Relaxed structures: As2Te3

In As2Te3, one Te atom in 18 (site 1 of 3) was replaced by Sc, Zr or Re. All runs used one cell of 30 atoms, in which the atoms and the lattice relaxed.

Sc substituting for Te (site 1 of 3) in As2Te3 (C2/m), 1 in 18, relaxed in r2SCAN+rVV10:
30
Lattice="6.8874 6.0756 -0.2054 -6.8874 6.0756 0.2054 -1.1056 0 10.2274" pbc="T T T"
Te 5.549 6.076 0.159
Te -1.814 4.091 0.444
Te -1.814 8.061 0.444
As -4.416 4.139 1.106
As -4.416 8.012 1.106
As 2.466 6.076 1.43
Te 0.17 6.076 2.954
Te 0.059 2.028 3.061
Te 0.059 10.123 3.061
Te 3.569 4.058 3.589
Te 3.569 8.093 3.589
Te -3.316 6.076 3.775
As 1.103 4.008 4.631
As 1.103 8.143 4.631
As -5.891 6.076 4.772
As 4.549 6.076 5.343
As -2.301 4.199 5.544
As -2.301 7.952 5.544
Te 2.317 6.076 6.771
Te -4.588 3.999 6.93
Te -4.588 8.152 6.93
Te -1.285 6.076 7.325
Te -1.055 2.005 7.472
Te -1.055 10.146 7.472
As 3.443 4.088 8.584
As 3.443 8.063 8.584
As -3.587 6.076 8.903
Sc -6.765 6.076 9.479
Te 0.608 4.14 9.889
Te 0.608 8.011 9.889

Sc substituting for Te (site 1 of 3) in As2Te3 (C2/m), 1 in 18, relaxed in rVV10:
30
Lattice="6.9236 6.2391 -0.3039 -6.9236 6.2391 0.3039 -1.2508 0 10.4629" pbc="T T T"
Te 5.529 6.239 0.112
Te -1.78 4.206 0.491
Te -1.78 8.272 0.491
As -4.448 4.264 1.264
As -4.448 8.214 1.264
As 2.437 6.239 1.392
Te -0.002 2.08 3.018
Te 0.089 6.239 2.951
Te -0.002 10.398 3.018
Te 3.564 4.176 3.629
Te 3.564 8.302 3.629
Te -3.35 6.239 3.898
As 1.026 4.108 4.656
As 1.026 8.37 4.656
As -6.031 6.239 4.895
As 4.566 6.239 5.488
As -2.37 4.286 5.697
As -2.37 8.192 5.697
Te 2.211 6.239 6.878
Te -4.721 4.114 7.094
Te -4.721 8.364 7.094
Te -1.34 6.239 7.563
Te -1.127 2.023 7.7
Te -1.127 10.456 7.7
As 3.295 4.174 8.725
As 3.295 8.304 8.725
As -3.656 6.239 9.157
Sc -6.999 6.239 9.899
Te 0.453 4.212 10.079
Te 0.453 8.266 10.079

Zr substituting for Te (site 1 of 3) in As2Te3 (C2/m), 1 in 18, relaxed in r2SCAN+rVV10:
30
Lattice="6.8186 6.0461 -0.1833 -6.8186 6.0461 0.1833 -1.0724 0 10.4336" pbc="T T T"
Te 5.921 6.046 -0.067
Te -1.753 4.007 0.576
Te -1.753 8.085 0.576
As -4.404 4.384 0.76
As -4.404 7.708 0.76
As 2.576 6.046 1.468
Te 0.291 6.046 2.892
Te -0.085 2.031 3.18
Te -0.085 10.061 3.18
Te 3.529 3.962 3.771
Te 3.529 8.131 3.771
Te -3.228 6.046 3.92
As 0.972 4.011 4.657
As 0.972 8.081 4.657
As -6.345 6.046 4.989
As 4.733 6.046 5.565
As -2.434 4.269 5.718
As -2.434 7.823 5.718
Te 2.281 6.046 7.107
Te -4.681 3.947 7.152
Te -4.681 8.146 7.152
Te -1.08 2.001 7.546
Te -1.08 10.091 7.546
Te -1.242 6.046 7.608
As 3.434 4.22 8.795
As 3.434 7.872 8.795
Zr -6.01 6.046 8.919
As -3.228 6.046 9.393
Te 0.585 4.116 10.201
Te 0.585 7.976 10.201

Zr substituting for Te (site 1 of 3) in As2Te3 (C2/m), 1 in 18, relaxed in rVV10:
30
Lattice="6.8638 6.2162 -0.2028 -6.8638 6.2162 0.2028 -1.1078 0 10.4938" pbc="T T T"
Te 5.992 6.216 -0.069
Te -1.723 4.088 0.613
Te -1.723 8.345 0.613
As -4.458 4.53 0.836
As -4.458 7.902 0.836
As 2.563 6.216 1.476
Te 0.171 6.216 2.939
Te -0.094 2.037 3.114
Te -0.094 10.395 3.114
Te 3.527 4.086 3.752
Te 3.527 8.346 3.752
Te -3.239 6.216 3.924
As 0.878 4.107 4.671
As 0.878 8.325 4.671
As -6.142 6.216 4.917
As 4.611 6.216 5.533
As -2.364 4.378 5.773
As -2.364 8.054 5.773
Te 2.276 6.216 7.057
Te -4.727 4.091 7.224
Te -4.727 8.341 7.224
Te -1.11 2.064 7.615
Te -1.205 6.216 7.646
Te -1.11 10.368 7.615
As 3.414 4.284 8.894
As 3.414 8.148 8.894
Zr -6.114 6.216 9.015
As -3.296 6.216 9.487
Te 0.54 4.222 10.249
Te 0.54 8.21 10.249

Re substituting for Te (site 1 of 3) in As2Te3 (C2/m), 1 in 18, relaxed in r2SCAN+rVV10:
30
Lattice="6.6351 6.1241 -0.2086 -6.6351 6.1241 0.2086 -1.0335 0 10.3465" pbc="T T T"
Te 5.368 6.124 0.191
Te -1.756 4.069 0.581
Te -1.756 8.179 0.581
As -4.591 4.422 0.804
As -4.591 7.826 0.804
As 2.37 6.124 1.424
Te 0.329 2.038 2.94
Te 0.329 10.21 2.94
Te 0.203 6.124 3.025
Te 3.665 4.133 3.572
Te 3.665 8.115 3.572
Te -3.03 6.124 3.869
As 1.278 4.162 4.736
As -5.623 6.124 4.746
As 1.278 8.086 4.736
As 4.601 6.124 5.396
As -2.069 4.291 5.706
As -2.069 7.958 5.706
Te 2.186 6.124 6.58
Te -4.396 3.974 6.935
Te -4.396 8.274 6.935
Te -1.048 6.124 7.402
Te -0.967 1.886 7.768
Te -0.967 10.362 7.768
As -4.334 6.124 8.716
As 3.337 4.024 9.003
As 3.337 8.224 9.003
Re -6.519 6.124 9.712
Te 0.333 4.238 10.023
Te 0.333 8.01 10.023

Re substituting for Te (site 1 of 3) in As2Te3 (C2/m), 1 in 18, relaxed in rVV10:
30
Lattice="6.69 6.2719 -0.3493 -6.69 6.2719 0.3493 -1.2532 0 10.6118" pbc="T T T"
Te 5.507 6.272 0.064
Te -1.668 4.176 0.578
Te -1.668 8.368 0.578
As -4.54 4.562 0.984
As -4.54 7.982 0.984
As 2.411 6.272 1.411
Te 0.078 2.08 3.003
Te 0.097 6.272 2.969
Te 0.078 10.463 3.003
Te 3.561 4.201 3.617
Te 3.561 8.343 3.617
Te -3.169 6.272 4.064
As 1.064 4.246 4.744
As 1.064 8.298 4.744
As -5.889 6.272 4.955
As 4.498 6.272 5.446
As -2.203 4.39 5.932
As -2.203 8.154 5.932
Te 2.011 6.272 6.7
Te -4.592 4.066 7.218
Te -4.592 8.478 7.218
Te -1.167 6.272 7.665
Te -1.08 1.911 7.984
Te -1.08 10.632 7.984
As 3.157 4.095 9.101
As -4.439 6.272 9.075
As 3.157 8.449 9.101
Re -6.71 6.272 10.103
Te 0.249 4.31 10.202
Te 0.249 8.234 10.202
